Tetragonal TiCoNiSi6 from first principles

The starting structure is that of NiSi2 (Fm-3m), with 1/3 of the Ni replaced by Co and 1/3 of the Ni replaced by Ti in one ordered arrangement.

How was it computed?
Structure relaxed by LDA in a DFT program. Relaxed separately: the machine-learned potential SevenNet-0.

Computing times, on virtual CPUs of a shared Intel Xeon (Granite Rapids) server
Method | k-points | One run
LDA | 9×9×4 | 2.1 min on 1 CPU
r2SCAN | 9×9×4 | 4.9 min on 1 CPU
SevenNet-0 | n/a | under 1 s on 1 CPU
One run is the wall time to compute the 9-atom cell from scratch, at fixed geometry with those k-points, plus any analysis of its bands, orbitals and charges, which differs between methods.

The density of states is a broadened average over interpolated bands, and can be 20% or more from the value at the Fermi level itself. The properties listed below are for a state with no moment on Co or Ni.

Where are the atoms?
The crystal is tetragonal (I4mm). Its primitive cell in extended XYZ format, in Å:
9
Lattice="-3.6022 0 0 0 3.6022 0 -1.8011 -1.8011 -9.4217" pbc="T T T"
Si -1.801 0 -1.607
Si -1.801 0 -4.384
Si -3.602 1.801 -4.384
Si -3.602 1.801 -8.148
Si -1.801 0 -8.148
Si -3.602 1.801 -1.607
Ti -3.602 0 -6.282
Co -1.801 1.801 -2.937
Ni -3.602 0 -0.188

What does the calculation predict?
Property | LDA | SevenNet-0
Formation energy (eV/atom) | −0.497 | −0.404
Volume per atom (Å³) | 13.58 | 14.46
Bulk modulus (GPa) | 164 | 155
Density of states at E_F (states/eV per atom) | 0.33 | n/a
Shear modulus (GPa) | 82 | 39
Highest phonon at Γ (cm⁻¹) | 430 | 371

It has no band gap in LDA.

What is known of its stability?
At 0 K, LDA finds no imaginary vibration at the zone centre.